ScHf2Zr (Pmm2)

This crystal was modelled from LuHf2Zr (Pmm2; itself made from HfZr by substitution) by replacing Lu by Sc.

How was it computed?
We optimised the atoms and lattice with plane-wave PBEsol in VASP, keeping the symmetry. For comparison we relaxed it with the machine-learned potential PET-OMat-S.

Computing times, on virtual CPUs of a shared server
Method | k-points | One run
PBEsol (VASP) | 11×7×7 | 51 s on 2 CPUs
PET-OMat-S | n/a | under 1 s on 1 CPU
One run is the wall time to compute the 4-atom cell from scratch, at fixed geometry with those k-points, plus any analysis of its bands, orbitals and charges, which differs between methods.

The density of states is a broadened average over interpolated bands, and can be 20% or more from the value at the Fermi level itself. The Fermi velocity is from interpolated bands, which at times puts it 10 to 20% too low.

Where are the atoms?
The crystal is orthorhombic (Pmm2). Its primitive cell in JSON:
{"lattice_angstrom": [[3.1806, 0.0, 0.0], [0.0, 5.0131, 0.0], [0.0, 0.0, 5.5242]], "species": ["Zr", "Sc", "Hf", "Hf"], "fractional": [[0.5, 0.0, 0.5004], [0.0, 0.0, 0.9964], [0.0, 0.5, 0.6671], [0.5, 0.5, 0.1694]]}

What does the calculation predict?
Formation energy (eV/atom): PBEsol gives −0.011, PET-OMat-S gives −0.003
Volume per atom (Å³): PBEsol gives 22.02, PET-OMat-S gives 22.91
Bulk modulus (GPa): PET-OMat-S gives 88
Density of states at E_F (states/eV per atom): PBEsol gives 0.79
Mean Fermi velocity (10⁵ m/s): PBEsol gives 2.7

It has no band gap in PBEsol, and the states at the Fermi level are mainly Hf d and Zr d.

What is known of its stability?
At 0 K, PET-OMat-S finds no imaginary vibration in a supercell of 64 atoms.